CoIr2PdGe4 (Pm)

This crystal was derived from CoPt2PdGe4 (Pm; itself made from PdGe by substitution) by replacing Pt by Ir.

VASP relaxed the cell in PBEsol, with PBE PAW potentials (Co, Ge_d, Pd, Ir), a 500 eV cutoff, Gaussian smearing of 0.1 eV. A copy was also relaxed with the machine-learned potential PET-OMat-S.

Computing times, on virtual CPUs of a shared Intel Xeon server
Method | k-points | One run
PBEsol (VASP) | 6×10×6 | not given
r2SCAN (VASP) | 6×10×6 | not given
PET-OMat-S | n/a | under 1 s on 1 CPU
PBEsol+DMFT (w2dynamics) | 10×6×6 | 7.7 min on 8 CPUs
One run is the wall time to compute the 8-atom cell from scratch, at fixed geometry with those k-points, plus any analysis of its bands, orbitals and charges, which differs between methods. DMFT's k-points and times are for primitive cells, which can have fewer atoms, and one run covers its bands and all the iterations of its loop.

The properties listed below are for a state with no moment on Co. The density of states is a broadened average over interpolated bands, and can be 20% or more from the value at the Fermi level itself.

data_CoIr2PdGe4
_symmetry_space_group_name_H-M 'Pm'
_symmetry_Int_Tables_number 6
_cell_length_a 5.496
_cell_length_b 3.484
_cell_length_c 6.213
_cell_angle_alpha 90
_cell_angle_beta 90.32
_cell_angle_gamma 90
loop_
_atom_site_label
_atom_site_fract_x
_atom_site_fract_y
_atom_site_fract_z
Co1 0.5036 0 0.2935
Ge1 0.7927 0.5 0.4103
Ge2 0.2023 0 0.5674
Ge3 0.3228 0.5 0.0887
Ge4 0.678 0 0.9332
Pd1 0.9985 0.5 0.8049
Ir1 0.0051 0 0.2059
Ir2 0.4971 0.5 0.6961

Formation energy (eV/atom): PBEsol gives −0.397, PET-OMat-S gives −0.347
Volume per atom (Å³): PBEsol gives 14.87, PET-OMat-S gives 15.52
Bulk modulus (GPa): PET-OMat-S gives 155
Density of states at E_F (states/eV per atom): PBEsol gives 0.36

It has no band gap in PBEsol. Dynamical mean-field theory (PBEsol+DMFT in w2dynamics; U = 7.3 eV and J = 0.88 eV on Co d) describes the paramagnet at 600 K. Such results depend on U and J. The paramagnet is a Fermi liquid. It has a mass enhancement of 1.1 and no large unscreened d moment.

At 0 K, PET-OMat-S finds a vibration that is very soft or unstable.